Hexagonal Mg2HgO3 from first principles

This crystal was derived from Mg2ZnO3 (P-6m2; itself made from MgO by substitution) by replacing Zn by Hg.

r2SCAN: meta-GGA DFT (VASP), gave the structure
HSE06: hybrid DFT (Quantum ESPRESSO), at the r2SCAN geometry
PBEsol: plane-wave DFT (VASP), relaxed for itself

Computing times, on virtual CPUs of a shared Intel Xeon server
Method | k-points | One run
r2SCAN (VASP) | 9×9×2 | not given
r2SCAN (GPAW) | 9×9×2 | 2.2 min on 8 CPUs
PBEsol (VASP) | 9×9×2 | not given
SCAN (GPAW) | 9×9×2 | 4.7 min on 6 CPUs
SCAN+rVV10 (VASP) | 9×9×2 | not given
M11 (VASP) | 5×5×1 | not given
HSE06 (Quantum ESPRESSO) | 5×5×1 | not given
One run is the wall time to compute the 12-atom cell from scratch, at fixed geometry with those k-points, plus any analysis of its bands, orbitals and charges, which differs between methods.

A machine-learned potential finds that this structure, once disturbed, distorts and gains at least 85 meV per atom. Spin-orbit coupling is left out of the properties listed below, though the crystal holds Hg.

data_Mg2HgO3
_symmetry_space_group_name_H-M 'P-6m2'
_symmetry_Int_Tables_number 187
_cell_length_a 3.683
_cell_length_b 3.683
_cell_length_c 13.841
_cell_angle_alpha 90
_cell_angle_beta 90
_cell_angle_gamma 120
loop_
_atom_site_label
_atom_site_fract_x
_atom_site_fract_y
_atom_site_fract_z
O1 0.6667 0.3333 0.1453
O2 0.3333 0.6667 0
O3 0.3333 0.6667 0.3193
O4 0.6667 0.3333 0.5
Mg1 0.6667 0.3333 0
Mg2 0.3333 0.6667 0.1487
Mg3 0.3333 0.6667 0.5
Hg1 0.6667 0.3333 0.3227

Property | Method and value
Band gap (eV) | r2SCAN gives 0.00, HSE06 gives 0.59, PBEsol gives 0.00
Formation energy (eV/atom) | r2SCAN gives −1.873, PBEsol gives −1.758
Volume per atom (Å³) | r2SCAN gives 13.55, PBEsol gives 13.51
Highest TO phonon at Γ (cm⁻¹) | PBEsol gives 565

It has no band gap in r2SCAN. M11 typically makes a semiconductor's gap 4.2 eV too wide. The hybrid M11 in the program VASP disagrees on the band gap, giving 5.93 eV.

At 0 K, PBEsol finds it unstable, with imaginary vibration at the zone centre (down to 171i cm⁻¹).